Relaxed structures: Ni5Ag3In4

In Ni5Ag3In4, every Ag atom was replaced by Cu, Au or Bi. Each began in the structure of Ni5Ag3In4, and the atoms and the lattice relaxed within its symmetry.

Ni5Ag3In4 (P3m1), unstable to distortion according to a learned potential, relaxed in r2SCAN-L (VASP):
{"group": "P3m1", "cell": {"a": 4.418, "c": 11.175}, "sites": [["Ag", "1a", 0, 0, 0.9887], ["Ag", "1b", "1/3", "2/3", 0.0866], ["Ag", "1b", "1/3", "2/3", 0.5821], ["In", "1b", "1/3", "2/3", 0.3463], ["In", "1b", "1/3", "2/3", 0.8376], ["In", "1c", "2/3", "1/3", 0.1757], ["In", "1c", "2/3", "1/3", 0.6605], ["Ni", "1a", 0, 0, 0.2673], ["Ni", "1a", 0, 0, 0.4928], ["Ni", "1a", 0, 0, 0.7424], ["Ni", "1c", "2/3", "1/3", 0.4185], ["Ni", "1c", "2/3", "1/3", 0.9013]]}

Ni5Cu3In4 (P3m1), unstable to distortion according to a learned potential, relaxed in r2SCAN (VASP):
{"group": "P3m1", "cell": {"a": 4.26, "c": 10.623}, "sites": [["Cu", "1a", 0, 0, 0], ["Cu", "1b", "1/3", "2/3", 0.0815], ["Cu", "1b", "1/3", "2/3", 0.5833], ["In", "1b", "1/3", "2/3", 0.3458], ["In", "1b", "1/3", "2/3", 0.8415], ["In", "1c", "2/3", "1/3", 0.159], ["In", "1c", "2/3", "1/3", 0.6546], ["Ni", "1a", 0, 0, 0.2549], ["Ni", "1a", 0, 0, 0.5009], ["Ni", "1a", 0, 0, 0.7511], ["Ni", "1c", "2/3", "1/3", 0.4129], ["Ni", "1c", "2/3", "1/3", 0.9144]]}

Ni5Cu3In4 (P3m1), unstable to distortion according to a learned potential, relaxed in r2SCAN-L (VASP):
{"group": "P3m1", "cell": {"a": 4.286, "c": 10.692}, "sites": [["Cu", "1a", 0, 0, 0], ["Cu", "1b", "1/3", "2/3", 0.0815], ["Cu", "1b", "1/3", "2/3", 0.5831], ["In", "1b", "1/3", "2/3", 0.3457], ["In", "1b", "1/3", "2/3", 0.8415], ["In", "1c", "2/3", "1/3", 0.1591], ["In", "1c", "2/3", "1/3", 0.6546], ["Ni", "1a", 0, 0, 0.2551], ["Ni", "1a", 0, 0, 0.5011], ["Ni", "1a", 0, 0, 0.7512], ["Ni", "1c", "2/3", "1/3", 0.4127], ["Ni", "1c", "2/3", "1/3", 0.9143]]}

Ni5Au3In4 (P3m1), unstable to distortion according to a learned potential, relaxed in PBEsol (VASP):
{"group": "P3m1", "cell": {"a": 4.372, "c": 11.108}, "sites": [["Au", "1a", 0, 0, 0.9835], ["Au", "1b", "1/3", "2/3", 0.0913], ["Au", "1b", "1/3", "2/3", 0.584], ["In", "1b", "1/3", "2/3", 0.3476], ["In", "1b", "1/3", "2/3", 0.8393], ["In", "1c", "2/3", "1/3", 0.1753], ["In", "1c", "2/3", "1/3", 0.6601], ["Ni", "1a", 0, 0, 0.268], ["Ni", "1a", 0, 0, 0.4934], ["Ni", "1a", 0, 0, 0.7431], ["Ni", "1c", "2/3", "1/3", 0.4154], ["Ni", "1c", "2/3", "1/3", 0.8991]]}

Ni5Au3In4 (P3m1), unstable to distortion according to a learned potential, relaxed in r2SCAN-L (VASP):
{"group": "P3m1", "cell": {"a": 4.406, "c": 11.463}, "sites": [["Au", "1a", 0, 0, 0.9789], ["Au", "1b", "1/3", "2/3", 0.0902], ["Au", "1b", "1/3", "2/3", 0.5819], ["In", "1b", "1/3", "2/3", 0.3488], ["In", "1b", "1/3", "2/3", 0.8376], ["In", "1c", "2/3", "1/3", 0.1798], ["In", "1c", "2/3", "1/3", 0.6575], ["Ni", "1a", 0, 0, 0.2815], ["Ni", "1a", 0, 0, 0.4973], ["Ni", "1a", 0, 0, 0.7441], ["Ni", "1c", "2/3", "1/3", 0.4145], ["Ni", "1c", "2/3", "1/3", 0.888]]}

Ni5Bi3In4 (P3m1), unstable to distortion according to a learned potential, relaxed in PBEsol (VASP):
{"group": "P3m1", "cell": {"a": 4.176, "c": 15.759}, "sites": [["Bi", "1a", 0, 0, 0.9562], ["Bi", "1b", "1/3", "2/3", 0.1133], ["Bi", "1b", "1/3", "2/3", 0.5426], ["In", "1b", "1/3", "2/3", 0.3529], ["In", "1b", "1/3", "2/3", 0.8163], ["In", "1c", "2/3", "1/3", 0.2265], ["In", "1c", "2/3", "1/3", 0.6914], ["Ni", "1a", 0, 0, 0.2976], ["Ni", "1a", 0, 0, 0.4537], ["Ni", "1a", 0, 0, 0.774], ["Ni", "1c", "2/3", "1/3", 0.4062], ["Ni", "1c", "2/3", "1/3", 0.8695]]}

Ni5Cu3In4 (P3m1), held on the lattice of Ni5Ag3In4, relaxed in r2SCAN (VASP):
{"group": "P3m1", "cell": {"a": 4.395, "c": 11.089}, "sites": [["Cu", "1a", 0, 0, 0.9986], ["Cu", "1b", "1/3", "2/3", 0.078], ["Cu", "1b", "1/3", "2/3", 0.5836], ["In", "1b", "1/3", "2/3", 0.3487], ["In", "1b", "1/3", "2/3", 0.8414], ["In", "1c", "2/3", "1/3", 0.159], ["In", "1c", "2/3", "1/3", 0.6515], ["Ni", "1a", 0, 0, 0.262], ["Ni", "1a", 0, 0, 0.5013], ["Ni", "1a", 0, 0, 0.7504], ["Ni", "1c", "2/3", "1/3", 0.4104], ["Ni", "1c", "2/3", "1/3", 0.9151]]}

Ni5Cu3In4 (P3m1), held on the lattice of Ni5Ag3In4, relaxed in PBEsol (VASP):
{"group": "P3m1", "cell": {"a": 4.369, "c": 10.979}, "sites": [["Cu", "1a", 0, 0, 0.9987], ["Cu", "1b", "1/3", "2/3", 0.0802], ["Cu", "1b", "1/3", "2/3", 0.5845], ["In", "1b", "1/3", "2/3", 0.3486], ["In", "1b", "1/3", "2/3", 0.8422], ["In", "1c", "2/3", "1/3", 0.1583], ["In", "1c", "2/3", "1/3", 0.6516], ["Ni", "1a", 0, 0, 0.2601], ["Ni", "1a", 0, 0, 0.5012], ["Ni", "1a", 0, 0, 0.7511], ["Ni", "1c", "2/3", "1/3", 0.4099], ["Ni", "1c", "2/3", "1/3", 0.9137]]}

Ni5Cu3In4 (P3m1), held on the lattice of Ni5Ag3In4, relaxed in r2SCAN-L (VASP):
{"group": "P3m1", "cell": {"a": 4.419, "c": 11.175}, "sites": [["Cu", "1a", 0, 0, 0.9972], ["Cu", "1b", "1/3", "2/3", 0.0779], ["Cu", "1b", "1/3", "2/3", 0.5843], ["In", "1b", "1/3", "2/3", 0.3493], ["In", "1b", "1/3", "2/3", 0.8414], ["In", "1c", "2/3", "1/3", 0.1594], ["In", "1c", "2/3", "1/3", 0.6512], ["Ni", "1a", 0, 0, 0.2626], ["Ni", "1a", 0, 0, 0.501], ["Ni", "1a", 0, 0, 0.7498], ["Ni", "1c", "2/3", "1/3", 0.4101], ["Ni", "1c", "2/3", "1/3", 0.9158]]}
